Relaxed structures: Na2ZrF6

In Na2ZrF6, every Zr atom was replaced by Ti or Hf. Each began in the structure of Na2ZrF6, and the atoms and the lattice relaxed within its symmetry.

Na2ZrF6 (P-62m), relaxed in PBEsol (our DFT code):
{"group": "P-62m", "cell": {"a": 5.858, "c": 3.429}, "sites": [["F", "3f", 0, 0.24, 0], ["F", "3g", 0, 0.6473, 0.5], ["Na", "2c", "1/3", "2/3", 0], ["Zr", "1b", 0, 0, 0.5]]}

Na2ZrF6 (P-62m), relaxed in BLYP (VASP):
{"group": "P-62m", "cell": {"a": 5.964, "c": 3.53}, "sites": [["F", "3f", 0, 0.2409, 0], ["F", "3g", 0, 0.6492, 0.5], ["Na", "2c", "1/3", "2/3", 0], ["Zr", "1b", 0, 0, 0.5]]}

Na2ZrF6 (P-62m), relaxed in r2SCAN+D3(BJ)-ATM (our DFT code):
{"group": "P-62m", "cell": {"a": 5.8, "c": 3.421}, "sites": [["F", "3f", 0, 0.2421, 0], ["F", "3g", 0, 0.6421, 0.5], ["Na", "2c", "1/3", "2/3", 0], ["Zr", "1b", 0, 0, 0.5]]}

Na2TiF6 (P-62m), unstable to distortion according to a learned potential, relaxed in PBEsol (our DFT code):
{"group": "P-62m", "cell": {"a": 5.754, "c": 3.3}, "sites": [["F", "3f", 0, 0.2355, 0], ["F", "3g", 0, 0.6628, 0.5], ["Na", "2c", "1/3", "2/3", 0], ["Ti", "1b", 0, 0, 0.5]]}

Na2TiF6 (P-62m), unstable to distortion according to a learned potential, relaxed in BLYP (VASP):
{"group": "P-62m", "cell": {"a": 5.852, "c": 3.424}, "sites": [["F", "3f", 0, 0.238, 0], ["F", "3g", 0, 0.6658, 0.5], ["Na", "2c", "1/3", "2/3", 0], ["Ti", "1b", 0, 0, 0.5]]}

Na2HfF6 (P-62m), relaxed in PBEsol (our DFT code) (doubtful: two programs disagree under PBEsol):
{"group": "P-62m", "cell": {"a": 5.854, "c": 3.41}, "sites": [["F", "3f", 0, 0.239, 0], ["F", "3g", 0, 0.6477, 0.5], ["Hf", "1b", 0, 0, 0.5], ["Na", "2c", "1/3", "2/3", 0]]}

Na2HfF6 (P-62m), relaxed in BLYP (VASP):
{"group": "P-62m", "cell": {"a": 5.95, "c": 3.493}, "sites": [["F", "3f", 0, 0.239, 0], ["F", "3g", 0, 0.6508, 0.5], ["Hf", "1b", 0, 0, 0.5], ["Na", "2c", "1/3", "2/3", 0]]}

Na2HfF6 (P-62m), relaxed in r2SCAN+D3(BJ)-ATM (our DFT code):
{"group": "P-62m", "cell": {"a": 5.795, "c": 3.396}, "sites": [["F", "3f", 0, 0.2408, 0], ["F", "3g", 0, 0.643, 0.5], ["Hf", "1b", 0, 0, 0.5], ["Na", "2c", "1/3", "2/3", 0]]}

Na2TiF6 (P-62m), held on the lattice of Na2ZrF6, relaxed in r2SCAN (our DFT code):
{"group": "P-62m", "cell": {"a": 5.823, "c": 3.431}, "sites": [["F", "3f", 0, 0.2357, 0], ["F", "3g", 0, 0.671, 0.5], ["Na", "2c", "1/3", "2/3", 0], ["Ti", "1b", 0, 0, 0.5]]}

Na2TiF6 (P-62m), held on the lattice of Na2ZrF6, relaxed in PBEsol (our DFT code):
{"group": "P-62m", "cell": {"a": 5.858, "c": 3.429}, "sites": [["F", "3f", 0, 0.2345, 0], ["F", "3g", 0, 0.674, 0.5], ["Na", "2c", "1/3", "2/3", 0], ["Ti", "1b", 0, 0, 0.5]]}

Na2TiF6 (P-62m), held on the lattice of Na2ZrF6, relaxed in BLYP (VASP):
{"group": "P-62m", "cell": {"a": 5.964, "c": 3.53}, "sites": [["F", "3f", 0, 0.2375, 0], ["F", "3g", 0, 0.6761, 0.5], ["Na", "2c", "1/3", "2/3", 0], ["Ti", "1b", 0, 0, 0.5]]}
